Relaxed structures: AgGaSSe

The amount of Sb in AgGaSSe was varied, by putting it in place of one Se atom in cells of 40 and 16 atoms. In each cell the atoms and the lattice relaxed.

Sb substituting for Se in AgGaSSe (I212121), 10% Sb, spin-polarized, relaxed in r2SCAN:
40
Lattice="8.6581 -2.969 5.3821 -8.6354 3.0454 5.388 -2.8665 -8.9707 5.3178" pbc="T T T"
Ag 0.117 -1.433 1.171
Se -1.566 0.001 2.682
Ga -2.881 -1.481 4.053
Ga 2.919 -1.473 4.053
Ag -5.712 1.499 4.144
Ag -0.033 -4.511 4.221
S 1.479 -6.261 5.31
S -1.413 -2.691 5.364
S 4.318 -2.689 5.422
S -4.279 -0.214 5.37
Ag -3.035 -4.43 6.327
Ag 2.886 -4.523 6.519
Ga 0.009 -7.48 6.626
Ga 0.043 -1.479 6.705
Ga -5.726 -1.407 6.711
Se 1.363 -8.997 7.972
Sb -1.525 -5.955 8.044
Se -6.976 -5.927 7.998
Se -4.387 -2.899 8.046
Se 4.47 -5.974 8.111
Se 1.339 -2.972 8.053
Se -1.265 0.019 8.066
Se -7.031 0.057 8.111
Ga -5.711 -4.403 9.382
Ga -0.022 -4.411 9.475
Ag 2.759 -7.437 9.606
Ag -3.067 -7.495 9.745
Ag -2.878 -1.412 9.673
S 4.322 -9.265 10.601
S -9.992 -5.695 10.61
S -1.405 -9.201 10.685
S -4.297 -5.563 10.791
S 1.492 -5.584 10.782
S -1.372 -3.101 10.844
Ag -5.665 -7.448 11.824
Ag 0.069 -7.442 11.824
Ga 2.931 -10.436 12.011
Ga -2.815 -4.354 12.102
Se -1.518 -5.928 13.383
Ga -2.811 -7.45 14.729

Sb substituting for Se in AgGaSSe (I212121), 10% Sb, spin-polarized, relaxed in PBEsol:
40
Lattice="8.5117 -2.9261 5.4348 -8.4879 2.9846 5.4292 -2.8153 -8.8188 5.3775" pbc="T T T"
Ag 0.105 -1.395 1.182
Se 1.528 -2.926 2.741
Se -1.505 -0.002 2.71
Ga -2.834 -1.465 4.09
Ga 2.875 -1.447 4.083
Ag -5.615 1.451 4.179
Ag -0.009 -4.438 4.25
S 1.451 -6.113 5.381
S -1.386 -2.699 5.407
S -4.199 -0.173 5.423
S 4.25 -2.694 5.458
Ag -2.988 -4.343 6.402
Ag 2.844 -4.439 6.577
Ga 0.003 -7.352 6.716
Ga 0.047 -1.471 6.77
Ga -5.636 -1.386 6.766
Se 1.397 -8.848 8.053
Sb -1.569 -5.873 8.131
Se -6.914 -5.834 8.078
Se -4.283 -2.852 8.12
Se 1.354 -2.946 8.13
Se -1.282 0.003 8.141
Se 4.347 -5.874 8.177
Ga -5.627 -4.331 9.465
Ga -0.033 -4.367 9.551
Ag 2.753 -7.333 9.699
Ag -2.817 -1.413 9.747
Ag -3.029 -7.397 9.858
S 4.254 -9.08 10.724
S -9.81 -5.648 10.714
S -1.372 -9.013 10.802
S -4.222 -5.505 10.884
S 1.476 -5.549 10.866
S -1.34 -3.024 10.938
Ag -5.534 -7.33 11.933
Ag 0.075 -7.316 11.945
Ga 2.875 -10.27 12.139
Ga -2.758 -4.287 12.216
Se -1.447 -5.839 13.512
Ga -2.753 -7.34 14.873

Sb substituting for Se in AgGaSSe (I212121), 25% Sb, relaxed in r2SCAN:
16
Lattice="-2.8801 2.9486 -5.4866 2.8471 -3.094 -5.5494 -5.6677 -5.9854 -0.0945" pbc="T T T"
Ga -2.858 -4.55 -9.732
Sb -4.383 -3.013 -8.335
Se -1.517 -0.149 -8.291
Ga -2.876 -1.576 -6.807
Ag -5.833 -4.634 -6.699
Ag -0.029 -4.633 -6.726
S -4.26 -6.406 -5.707
S -7.077 -2.745 -5.576
S -1.365 -2.788 -5.538
S -4.206 -0.252 -5.467
Ag -3.008 -4.501 -4.582
Ag -2.749 1.461 -4.292
Ga 0.051 -1.596 -4.157
Se -4.369 -3.001 -2.842
Se -1.227 -0.086 -2.754
Ga -5.628 -4.535 -1.476

Sb substituting for Se in AgGaSSe (I212121), 25% Sb, relaxed in PBEsol:
16
Lattice="-2.8283 2.9035 -5.558 2.7959 -3.0146 -5.6044 -5.5754 -5.8711 -0.0785" pbc="T T T"
Ga -2.817 -4.421 -9.849
Sb -4.353 -2.942 -8.413
Se -1.456 -0.145 -8.396
Ga -2.828 -1.532 -6.887
Ag -5.742 -4.562 -6.777
Ag -0.022 -4.529 -6.798
S -4.192 -6.217 -5.726
S -1.342 -2.763 -5.602
S -6.955 -2.712 -5.647
S -4.13 -0.187 -5.536
Ag -2.958 -4.377 -4.586
Ag -2.669 1.443 -4.351
Ga 0.048 -1.557 -4.195
Se -4.27 -2.923 -2.86
Se -1.256 -0.079 -2.78
Ga -5.544 -4.438 -1.478
